Tetragonal V2MoSe6 from first principles

V2MoSe6 was built from V2MoO6 (P42/mnm; itself made from WV2O6 by substitution) by replacing O by Se.

Structure relaxed by PBEsol in the program Quantum ESPRESSO. Also run on that structure: LDA+U (GPAW; U = 3.25 eV on V 3d) and r2SCAN (VASP).

Computing times, on virtual CPUs of a shared Intel Xeon server
Method | k-points | One run
PBEsol (Quantum ESPRESSO) | 6×6×3 | 5.5 min on 16 CPUs
LDA+U (GPAW) | 6×6×3 | not given
r2SCAN (VASP) | 6×6×3 | not given
One run is the wall time to compute the 18-atom cell from scratch, at fixed geometry with those k-points, plus any analysis of its bands, orbitals and charges, which differs between methods.

A machine-learned potential finds that this structure, once disturbed, distorts and gains at least 58 meV per atom. The density of states is a broadened average over interpolated bands, and can be 20% or more from the value at the Fermi level itself. The spins were started parallel, and another order may lie lower.

data_V2MoSe6
_symmetry_space_group_name_H-M 'P42/mnm'
_symmetry_Int_Tables_number 136
_cell_length_a 6.015
_cell_length_b 6.015
_cell_length_c 9.965
_cell_angle_alpha 90
_cell_angle_beta 90
_cell_angle_gamma 90
loop_
_atom_site_label
_atom_site_fract_x
_atom_site_fract_y
_atom_site_fract_z
Se1 0.3057 0.3057 0
Se2 0.2848 0.2848 0.3323
V1 0 0 0.3119
Mo1 0 0 0

Property | PBEsol | LDA+U | r2SCAN
Formation energy (eV/atom) | −0.482 | n/a | n/a
Spin moment per atom (μB) | 0.07 | 0.30 | 0.28
Volume per atom (Å³) | 20.03 | n/a | n/a
Density of states within 0.4 eV of E_F (states/eV per atom) | 0.74 | 0.60 | 0.57

It has no band gap in PBEsol, and the states at the Fermi level are mainly V d, Se p and Mo d.